Relaxed structures: BaAu8Cu4

In BaAu8Cu4, one Au atom in 16 (14-fold site) was replaced by Ag or In. All runs used one cell of 26 atoms, in which the atoms and the lattice relaxed.

BaAu8Cu4 (C2/m), relaxed in PBEsol:
{"group": "C2/m", "cell": {"a": 10.525, "b": 9.114, "c": 5.286, "beta": 120.01}, "sites": [["Au", "4g", 0, 0.3454, 0], ["Au", "4h", 0, 0.2255, 0.5], ["Au", "4i", 0.1546, 0.5, 0.6554], ["Au", "4i", 0.2256, 0, 0.7248], ["Ba", "2a", 0, 0, 0], ["Cu", "4e", 0.25, 0.25, 0], ["Cu", "4f", 0.25, 0.25, 0.5]]}

Ag substituting for Au (14-fold site) in BaAu8Cu4 (C2/m), 1 in 16, relaxed in PBEsol:
26
Lattice="4.5558 -4.5648 2.6328 4.5558 4.5648 -2.6328 -4.5558 4.5747 7.9155" pbc="T T T"
Ba 0.01 0 0
Ag 3.213 0 0
Au 5.974 0 0
Au 4.55 2.52 0.004
Au 2.496 4.577 0.004
Cu 6.831 -2.267 1.31
Cu 2.274 2.305 1.323
Au 4.549 -1.406 2.62
Au 2.058 0.006 2.614
Au 4.549 1.415 2.628
Au -0.002 2.065 2.635
Au 1.399 4.57 2.641
Ba 4.554 4.57 2.641
Cu 2.276 -2.27 3.951
Cu 2.274 2.282 3.959
Cu 2.274 6.835 3.959
Au 3.144 0.005 5.274
Au 4.554 2.51 5.281
Au -0.007 3.16 5.288
Au 2.496 4.562 5.278
Au -0.007 5.981 5.295
Cu 2.274 -2.272 6.589
Cu 2.276 2.28 6.598
Cu 2.275 6.841 6.606
Au 2.058 0.003 7.935
Au -0.006 2.055 7.911

Ag substituting for Au (14-fold site) in BaAu8Cu4 (C2/m), 1 in 16, relaxed in r2SCAN:
26
Lattice="4.5996 -4.6127 2.6612 4.5996 4.6127 -2.6612 -4.5996 4.6266 8.0075" pbc="T T T"
Ba 0.017 0 0
Ag 3.258 0 0
Au 6.052 0 0
Au 4.592 2.542 0.007
Au 2.508 4.63 0.007
Cu 6.895 -2.286 1.322
Cu 2.293 2.336 1.34
Au 4.591 -1.431 2.643
Au 2.089 0.008 2.636
Au 4.588 1.442 2.656
Au -0.003 2.1 2.665
Au 1.42 4.62 2.673
Ba 4.596 4.62 2.673
Cu 2.298 -2.29 3.994
Cu 2.294 2.306 4.006
Cu 2.293 6.903 4.006
Au 3.162 0.007 5.334
Au 4.597 2.527 5.343
Au 2.508 4.609 5.34
Au -0.012 3.185 5.351
Au -0.009 6.058 5.365
Cu 2.294 -2.292 6.663
Cu 2.298 2.304 6.675
Cu 2.296 6.912 6.686
Au 2.089 0.006 8.032
Au -0.008 2.085 8.001

Ag substituting for Au (14-fold site) in BaAu8Cu4 (C2/m), 1 in 16, relaxed in HSE06:
26
Lattice="4.6307 -4.6386 2.6566 4.6307 4.6386 -2.6566 -4.6307 4.6753 8.0333" pbc="T T T"
Ba 0.006 0 0
Ag 3.284 0 0
Au 6.066 0 0
Au 4.626 2.559 0.018
Au 2.524 4.659 0.016
Cu 6.944 -2.299 1.318
Cu 2.312 2.354 1.351
Au 4.623 -1.414 2.635
Au 2.1 0.014 2.652
Au 4.621 1.435 2.679
Au -0.002 2.118 2.668
Au 1.411 4.657 2.688
Ba 4.629 4.657 2.688
Cu 2.314 -2.299 3.999
Cu 2.311 2.333 4.019
Cu 2.312 6.96 4.026
Au 3.21 0.018 5.345
Au 4.629 2.557 5.366
Au -0.009 3.24 5.355
Au 2.524 4.655 5.36
Au -0.008 6.09 5.398
Cu 2.311 -2.296 6.671
Cu 2.314 2.335 6.691
Cu 2.313 6.974 6.715
Au 2.1 0.023 8.038
Au -0.005 2.116 8.015

In substituting for Au (14-fold site) in BaAu8Cu4 (C2/m), 1 in 16, relaxed in PBEsol:
26
Lattice="4.579 -4.5864 2.6368 4.579 4.5864 -2.6368 -4.579 4.5899 7.9165" pbc="T T T"
In 3.249 0 0
Au 5.988 0 0
Ba 9.102 0 0
Au 4.574 2.555 -0.002
Au 2.513 4.604 0.007
Cu 6.855 -2.264 1.309
Cu 2.287 2.333 1.339
Au 2.071 0.007 2.61
Au -0.003 2.065 2.64
Au 1.4 4.588 2.64
Ba 4.575 4.588 2.64
Au 4.585 -1.423 2.658
Au 4.594 1.429 2.654
Cu 2.287 6.843 3.941
Cu 2.285 -2.274 3.961
Cu -2.285 2.303 3.963
Cu 2.294 2.287 3.953
Au 3.155 0.002 5.277
Au 4.576 2.525 5.276
Au 0.015 3.161 5.263
Au 2.513 4.572 5.273
Au 0.006 6.013 5.258
Cu 2.285 2.277 6.592
Cu 2.276 6.854 6.607
Au 2.071 -0.003 7.943
Au -0.005 2.035 7.919

In substituting for Au (14-fold site) in BaAu8Cu4 (C2/m), 1 in 16, relaxed in r2SCAN:
26
Lattice="4.6243 -4.6321 2.6686 4.6243 4.6321 -2.6686 -4.6243 4.6335 8.0082" pbc="T T T"
In 3.297 0 0
Au 6.058 0 0
Ba 9.2 0 0
Au 4.617 2.568 -0.003
Au 2.53 4.651 0.005
Cu 6.921 -2.286 1.327
Cu 2.305 2.356 1.353
Au 2.105 0.005 2.629
Au 4.631 -1.449 2.693
Au 4.638 1.455 2.684
Au -0.006 2.097 2.672
Au 1.421 4.633 2.67
Ba 4.616 4.633 2.67
Cu 2.308 -2.294 4.008
Cu -2.31 2.328 4.01
Cu 2.314 2.306 3.998
Cu 2.305 6.909 3.986
Au 3.165 0.001 5.338
Au 4.619 2.537 5.336
Au 0.014 3.179 5.324
Au 2.53 4.614 5.334
Au 0.007 6.083 5.315
Cu 2.308 2.296 6.669
Cu 2.297 6.92 6.681
Au 2.105 -0.003 8.047
Au -0.007 2.066 8.011

In substituting for Au (14-fold site) in BaAu8Cu4 (C2/m), 1 in 16, relaxed in HSE06:
26
Lattice="4.6624 -4.6607 2.6657 4.6624 4.6607 -2.6657 -4.6624 4.6687 8.0111" pbc="T T T"
In 3.327 0 0
Au 6.089 0 0
Ba 9.269 0 0
Au 4.656 2.58 -0.002
Au 2.551 4.679 0.009
Cu 6.979 -2.302 1.325
Cu 2.327 2.371 1.355
Au 2.117 0.005 2.636
Au 4.67 -1.433 2.691
Au 4.678 1.442 2.689
Au -0.005 2.112 2.671
Au 1.415 4.665 2.673
Ba 4.657 4.665 2.673
Cu 2.326 -2.308 4.008
Cu -2.328 2.343 4.011
Cu 2.335 2.325 4
Cu 2.327 6.958 3.99
Au 3.221 0.004 5.338
Au 4.658 2.557 5.34
Au 0.016 3.226 5.322
Au 2.551 4.65 5.337
Au 0.007 6.102 5.32
Cu 2.326 2.316 6.669
Cu 2.317 6.97 6.686
Au 2.117 0.003 8.041
Au -0.006 2.088 8.013
